Relaxed structures: AlGa3N4

In AlGa3N4, one N atom in 16 (site 4 of 4) was replaced by C, O or S. All runs used one cell of 32 atoms, in which the atoms and the lattice relaxed.

AlGa3N4 (P3m1), relaxed in r2SCAN+D3(BJ):
{"group": "P3m1", "cell": {"a": 3.154, "c": 10.247}, "sites": [["Al", "1a", 0, 0, 0.7511], ["Ga", "1a", 0, 0, 0.2506], ["Ga", "1b", "1/3", "2/3", 0.5033], ["Ga", "1b", "1/3", "2/3", 0.9975], ["N", "1a", 0, 0, 0.0604], ["N", "1a", 0, 0, 0.5671], ["N", "1b", "1/3", "2/3", 0.3132], ["N", "1b", "1/3", "2/3", 0.8067]]}

C substituting for N (site 4 of 4) in AlGa3N4 (P3m1), 1 in 16, relaxed in r2SCAN:
{"group": "P3m1", "cell": {"a": 6.327, "c": 10.349}, "sites": [["Al", "1c", "2/3", "1/3", 0.75], ["Al", "3d", 0.1668, 0.3337, 0.752], ["C", "1a", 0, 0, 0.3161], ["Ga", "1a", 0, 0, 0.5046], ["Ga", "1a", 0, 0, 0.9975], ["Ga", "1c", "2/3", "1/3", 0.2507], ["Ga", "3d", 0.0014, 0.5007, 0.5039], ["Ga", "3d", 0.1668, 0.3335, 0.2475], ["Ga", "3d", 0.5005, 0.0011, 0.996], ["N", "1a", 0, 0, 0.8078], ["N", "1c", "2/3", "1/3", 0.0614], ["N", "1c", "2/3", "1/3", 0.5664], ["N", "3d", 0.0006, 0.5003, 0.3135], ["N", "3d", 0.1677, 0.3354, 0.5699], ["N", "3d", 0.1678, 0.3355, 0.0587], ["N", "3d", 0.5006, 0.0012, 0.8071]]}

C substituting for N (site 4 of 4) in AlGa3N4 (P3m1), 1 in 16, relaxed in PBEsol:
{"group": "P3m1", "cell": {"a": 6.328, "c": 10.354}, "sites": [["Al", "1c", "2/3", "1/3", 0.75], ["Al", "3d", 0.1668, 0.3337, 0.7522], ["C", "1a", 0, 0, 0.316], ["Ga", "1a", 0, 0, 0.5042], ["Ga", "1a", 0, 0, 0.9976], ["Ga", "1c", "2/3", "1/3", 0.2507], ["Ga", "3d", 0.0014, 0.5007, 0.5036], ["Ga", "3d", 0.1666, 0.3332, 0.2475], ["Ga", "3d", 0.5006, 0.0011, 0.9961], ["N", "1a", 0, 0, 0.8081], ["N", "1c", "2/3", "1/3", 0.0615], ["N", "1c", "2/3", "1/3", 0.5661], ["N", "3d", 0.0007, 0.5003, 0.3135], ["N", "3d", 0.1677, 0.3354, 0.5696], ["N", "3d", 0.1678, 0.3356, 0.0588], ["N", "3d", 0.5006, 0.0012, 0.8073]]}

C substituting for N (site 4 of 4) in AlGa3N4 (P3m1), 1 in 16, relaxed in r2SCAN+D3(BJ):
{"group": "P3m1", "cell": {"a": 6.308, "c": 10.318}, "sites": [["Al", "1c", "2/3", "1/3", 0.75], ["Al", "3d", 0.1668, 0.3337, 0.752], ["C", "1a", 0, 0, 0.3161], ["Ga", "1a", 0, 0, 0.5046], ["Ga", "1a", 0, 0, 0.9975], ["Ga", "1c", "2/3", "1/3", 0.2507], ["Ga", "3d", 0.0014, 0.5007, 0.5039], ["Ga", "3d", 0.1667, 0.3335, 0.2475], ["Ga", "3d", 0.5006, 0.0011, 0.996], ["N", "1a", 0, 0, 0.8077], ["N", "1c", "2/3", "1/3", 0.0614], ["N", "1c", "2/3", "1/3", 0.5664], ["N", "3d", 0.0007, 0.5003, 0.3135], ["N", "3d", 0.1677, 0.3354, 0.5699], ["N", "3d", 0.1678, 0.3355, 0.0587], ["N", "3d", 0.5006, 0.0012, 0.807]]}

O substituting for N (site 4 of 4) in AlGa3N4 (P3m1), 1 in 16, relaxed in r2SCAN:
{"group": "P3m1", "cell": {"a": 6.347, "c": 10.336}, "sites": [["Al", "1c", "2/3", "1/3", 0.7505], ["Al", "3d", 0.1672, 0.3345, 0.7517], ["Ga", "1a", 0, 0, 0.512], ["Ga", "1a", 0, 0, 0.997], ["Ga", "1c", "2/3", "1/3", 0.249], ["Ga", "3d", 0.1702, 0.3404, 0.2482], ["Ga", "3d", 0.5003, 0.0006, 0.5036], ["Ga", "3d", 0.5004, 0.0008, 0.9963], ["N", "1a", 0, 0, 0.8061], ["N", "1c", "2/3", "1/3", 0.0599], ["N", "1c", "2/3", "1/3", 0.5669], ["N", "3d", 0.1668, 0.3336, 0.0598], ["N", "3d", 0.1675, 0.3349, 0.5678], ["N", "3d", 0.5003, 0.0007, 0.8062], ["N", "3d", 0.5003, 0.0007, 0.3136], ["O", "1a", 0, 0, 0.3172]]}

O substituting for N (site 4 of 4) in AlGa3N4 (P3m1), 1 in 16, relaxed in PBEsol:
{"group": "P3m1", "cell": {"a": 6.35, "c": 10.34}, "sites": [["Al", "1c", "2/3", "1/3", 0.7505], ["Al", "3d", 0.1673, 0.3346, 0.7519], ["Ga", "1a", 0, 0, 0.512], ["Ga", "1a", 0, 0, 0.997], ["Ga", "1c", "2/3", "1/3", 0.249], ["Ga", "3d", 0.1703, 0.3405, 0.2481], ["Ga", "3d", 0.5003, 0.0006, 0.5034], ["Ga", "3d", 0.5004, 0.0009, 0.9963], ["N", "1a", 0, 0, 0.8063], ["N", "1c", "2/3", "1/3", 0.06], ["N", "1c", "2/3", "1/3", 0.5666], ["N", "3d", 0.1668, 0.3336, 0.0597], ["N", "3d", 0.1676, 0.3351, 0.5676], ["N", "3d", 0.5004, 0.0007, 0.3135], ["N", "3d", 0.5004, 0.0008, 0.8065], ["O", "1a", 0, 0, 0.3169]]}

O substituting for N (site 4 of 4) in AlGa3N4 (P3m1), 1 in 16, relaxed in r2SCAN+D3(BJ):
{"group": "P3m1", "cell": {"a": 6.329, "c": 10.305}, "sites": [["Al", "1c", "2/3", "1/3", 0.7505], ["Al", "3d", 0.1673, 0.3345, 0.7517], ["Ga", "1a", 0, 0, 0.512], ["Ga", "1a", 0, 0, 0.9969], ["Ga", "1c", "2/3", "1/3", 0.249], ["Ga", "3d", 0.1701, 0.3402, 0.2482], ["Ga", "3d", 0.5003, 0.0006, 0.5036], ["Ga", "3d", 0.5004, 0.0008, 0.9963], ["N", "1a", 0, 0, 0.806], ["N", "1c", "2/3", "1/3", 0.0599], ["N", "1c", "2/3", "1/3", 0.5669], ["N", "3d", 0.1668, 0.3336, 0.0597], ["N", "3d", 0.1675, 0.335, 0.5678], ["N", "3d", 0.5003, 0.0007, 0.3136], ["N", "3d", 0.5003, 0.0007, 0.8062], ["O", "1a", 0, 0, 0.3174]]}

S substituting for N (site 4 of 4) in AlGa3N4 (P3m1), 1 in 16, relaxed in r2SCAN:
{"group": "P3m1", "cell": {"a": 6.405, "c": 10.471}, "sites": [["Al", "1c", "2/3", "1/3", 0.7508], ["Al", "3d", 0.1682, 0.3365, 0.7541], ["Ga", "1a", 0, 0, 0.5322], ["Ga", "1a", 0, 0, 0.9947], ["Ga", "1c", "2/3", "1/3", 0.2518], ["Ga", "3d", 0.1921, 0.3842, 0.2377], ["Ga", "3d", 0.5008, 0.0016, 0.5056], ["Ga", "3d", 0.5013, 0.0027, 0.9939], ["N", "1a", 0, 0, 0.8032], ["N", "1c", "2/3", "1/3", 0.0613], ["N", "1c", "2/3", "1/3", 0.57], ["N", "3d", 0.167, 0.3339, 0.0526], ["N", "3d", 0.1695, 0.3389, 0.5725], ["N", "3d", 0.5009, 0.0017, 0.8068], ["N", "3d", 0.5037, 0.0075, 0.3179], ["S", "1a", 0, 0, 0.3124]]}

S substituting for N (site 4 of 4) in AlGa3N4 (P3m1), 1 in 16, relaxed in PBEsol:
{"group": "P3m1", "cell": {"a": 6.413, "c": 10.469}, "sites": [["Al", "1c", "2/3", "1/3", 0.7505], ["Al", "3d", 0.1685, 0.337, 0.7542], ["Ga", "1a", 0, 0, 0.5349], ["Ga", "1a", 0, 0, 0.995], ["Ga", "1c", "2/3", "1/3", 0.2509], ["Ga", "3d", 0.1899, 0.3798, 0.238], ["Ga", "3d", 0.5005, 0.0011, 0.505], ["Ga", "3d", 0.5016, 0.0031, 0.994], ["N", "1a", 0, 0, 0.8033], ["N", "1c", "2/3", "1/3", 0.0611], ["N", "1c", "2/3", "1/3", 0.5687], ["N", "3d", 0.1673, 0.3347, 0.0534], ["N", "3d", 0.1699, 0.3398, 0.5721], ["N", "3d", 0.5009, 0.0018, 0.807], ["N", "3d", 0.5029, 0.0058, 0.3164], ["S", "1a", 0, 0, 0.3148]]}

S substituting for N (site 4 of 4) in AlGa3N4 (P3m1), 1 in 16, relaxed in r2SCAN+D3(BJ):
{"group": "P3m1", "cell": {"a": 6.385, "c": 10.438}, "sites": [["Al", "1c", "2/3", "1/3", 0.7509], ["Al", "3d", 0.1682, 0.3364, 0.7541], ["Ga", "1a", 0, 0, 0.5319], ["Ga", "1a", 0, 0, 0.9946], ["Ga", "1c", "2/3", "1/3", 0.2518], ["Ga", "3d", 0.1923, 0.3845, 0.2377], ["Ga", "3d", 0.5008, 0.0016, 0.5057], ["Ga", "3d", 0.5014, 0.0027, 0.9939], ["N", "1a", 0, 0, 0.8031], ["N", "1c", "2/3", "1/3", 0.0614], ["N", "1c", "2/3", "1/3", 0.5701], ["N", "3d", 0.1669, 0.3338, 0.0525], ["N", "3d", 0.1695, 0.339, 0.5725], ["N", "3d", 0.5009, 0.0018, 0.8068], ["N", "3d", 0.5039, 0.0077, 0.3182], ["S", "1a", 0, 0, 0.3123]]}
